Relaxed structures: Si8O15N

A second N atom was put on O sites at different distances from the first, in N-doped SiO2. All runs used one cell of 24 atoms, in which the atoms and the lattice relaxed.

Si8O15N (C2), spin-polarized, relaxed in PBE:
{"group": "C2", "cell": {"a": 10.085, "b": 10.043, "c": 8.985, "beta": 123.81}, "sites": [["N", "2a", 0, 0.1317, 0], ["O", "2a", 0, 0.6454, 0], ["O", "2b", 0, 0.3858, 0.5], ["O", "2b", 0, 0.8976, 0.5], ["O", "4c", 0.1915, 0.5657, 0.7383], ["O", "4c", 0.205, 0.8159, 0.2466], ["O", "4c", "5/24", 0.0638, 0.7495], ["O", "4c", 0.2097, 0.3118, 0.2546], ["O", "4c", 0.2484, 0.2299, 0.9991], ["O", "4c", 0.2487, 0.482, 0.5007], ["Si", "4c", 0.1841, 0.4373, 0.6235], ["Si", "4c", 0.1867, 0.6886, 0.125], ["Si", "4c", 0.1874, 0.9388, 0.6231], ["Si", "4c", 0.193, 0.1859, 0.1311]]}

Si4O7N (P1), close pair, spin-polarized, relaxed in PBE:
24
Lattice="5.1036 -5.1189 0.0067 -5.0767 -5.0919 0.0038 -0.0156 5.1138 -7.5604" pbc="T T T"
Si -0.005 0.006 -7.538
N 0.376 -3.849 -6.606
O -0.362 -1.264 -6.588
O 0.371 1.273 -6.59
N -0.351 3.864 -6.613
Si 0.026 -2.511 -5.614
Si -0.024 2.519 -5.619
O 3.791 -3.012 -4.707
O -1.246 -2.86 -4.671
O -3.841 -2.23 -4.654
O 1.297 -2.089 -4.687
Si 2.55 -2.552 -3.759
Si -2.536 -2.542 -3.746
O -2.841 -3.834 -2.819
O 2.088 -3.808 -2.833
O 3.027 -1.299 -2.837
O -2.22 -1.243 -2.832
Si -2.494 -5.127 -1.907
Si 2.516 -5.078 -1.908
O -3.836 -5.525 -1.086
O 3.836 -4.685 -1.05
O 1.282 -5.465 -0.922
O -1.281 -4.749 -0.893
Si -0.001 0.003 -0.125

Si4O7N (P1), middle pair, spin-polarized, relaxed in PBE:
24
Lattice="4.99 -5.0071 0.0002 -5.1126 -5.1293 0.0094 0.0673 5.0751 -7.4555" pbc="T T T"
Si -0.031 -0.009 -7.413
O -0.359 -1.382 -6.602
O -0.372 3.63 -6.642
O 0.551 1.132 -6.398
N 0.466 -4.023 -6.346
Si 0.066 -2.558 -5.554
Si 0.107 2.476 -5.594
O -3.725 -2.111 -4.742
O 1.338 -1.996 -4.7
O -1.173 -2.913 -4.564
O 3.866 -2.891 -4.598
Si -2.512 -2.506 -3.735
Si 2.57 -2.436 -3.731
O -2.978 -3.776 -2.835
O 2.09 -3.679 -2.803
O -2.143 -1.232 -2.8
O 2.986 -1.162 -2.807
Si -2.666 -5.057 -1.878
Si 2.394 -4.979 -1.88
O 1.025 -5.375 -1.097
O 1.082 -0.414 -1.138
O 3.574 -4.625 -0.821
N -1.572 -4.558 -0.661
Si -0.074 -0.097 -0.027
